Relaxed structures: Hf2ZrTiO8

In Hf2ZrTiO8, every Ti atom was replaced by Si, Ge or Nb. Each began in the structure of Hf2ZrTiO8, and the atoms and the lattice relaxed within its symmetry.

Hf2ZrTiO8 (R3m), unstable to distortion according to a learned potential, relaxed in PBEsol (VASP):
{"group": "R3m", "cell": {"a": 3.535, "c": 34.158}, "sites": [["Hf", "3a", 0, 0, 0.0026], ["Hf", "3a", 0, 0, 0.2504], ["O", "3a", 0, 0, 0.0651], ["O", "3a", 0, 0, 0.1863], ["O", "3a", 0, 0, 0.3146], ["O", "3a", 0, 0, 0.4339], ["O", "3a", 0, 0, 0.5625], ["O", "3a", 0, 0, 0.6905], ["O", "3a", 0, 0, 0.8088], ["O", "3a", 0, 0, 0.9386], ["Ti", "3a", 0, 0, 0.7495], ["Zr", "3a", 0, 0, 0.4972]]}

Hf2ZrSiO8 (R3m), unstable to distortion according to a learned potential, relaxed in PBEsol (VASP):
{"group": "R3m", "cell": {"a": 3.544, "c": 33.009}, "sites": [["Hf", "3a", 0, 0, 0.0058], ["Hf", "3a", 0, 0, 0.2504], ["O", "3a", 0, 0, 0.0687], ["O", "3a", 0, 0, 0.1835], ["O", "3a", 0, 0, 0.3173], ["O", "3a", 0, 0, 0.4306], ["O", "3a", 0, 0, 0.5621], ["O", "3a", 0, 0, 0.6959], ["O", "3a", 0, 0, 0.8032], ["O", "3a", 0, 0, 0.9392], ["Si", "3a", 0, 0, 0.7495], ["Zr", "3a", 0, 0, 0.4938]]}

Hf2ZrGeO8 (R3m), unstable to distortion according to a learned potential, relaxed in PBEsol (VASP):
{"group": "R3m", "cell": {"a": 3.526, "c": 34.37}, "sites": [["Ge", "3a", 0, 0, 0.7495], ["Hf", "3a", 0, 0, 0.0026], ["Hf", "3a", 0, 0, 0.2504], ["O", "3a", 0, 0, 0.0651], ["O", "3a", 0, 0, 0.1863], ["O", "3a", 0, 0, 0.3144], ["O", "3a", 0, 0, 0.434], ["O", "3a", 0, 0, 0.5625], ["O", "3a", 0, 0, 0.6914], ["O", "3a", 0, 0, 0.8078], ["O", "3a", 0, 0, 0.9386], ["Zr", "3a", 0, 0, 0.4972]]}

Hf2ZrSiO8 (R3m), held on the lattice of Hf2ZrTiO8, relaxed in PBEsol (VASP):
{"group": "R3m", "cell": {"a": 3.535, "c": 34.158}, "sites": [["Hf", "3a", 0, 0, 0.7495], ["Hf", "3a", 0, 0, 0.9939], ["O", "3a", 0, 0, 0.0604], ["O", "3a", 0, 0, 0.1974], ["O", "3a", 0, 0, 0.3036], ["O", "3a", 0, 0, 0.4381], ["O", "3a", 0, 0, 0.5685], ["O", "3a", 0, 0, 0.6827], ["O", "3a", 0, 0, 0.8165], ["O", "3a", 0, 0, 0.9322], ["Si", "3a", 0, 0, 0.2505], ["Zr", "3a", 0, 0, 0.5065]]}
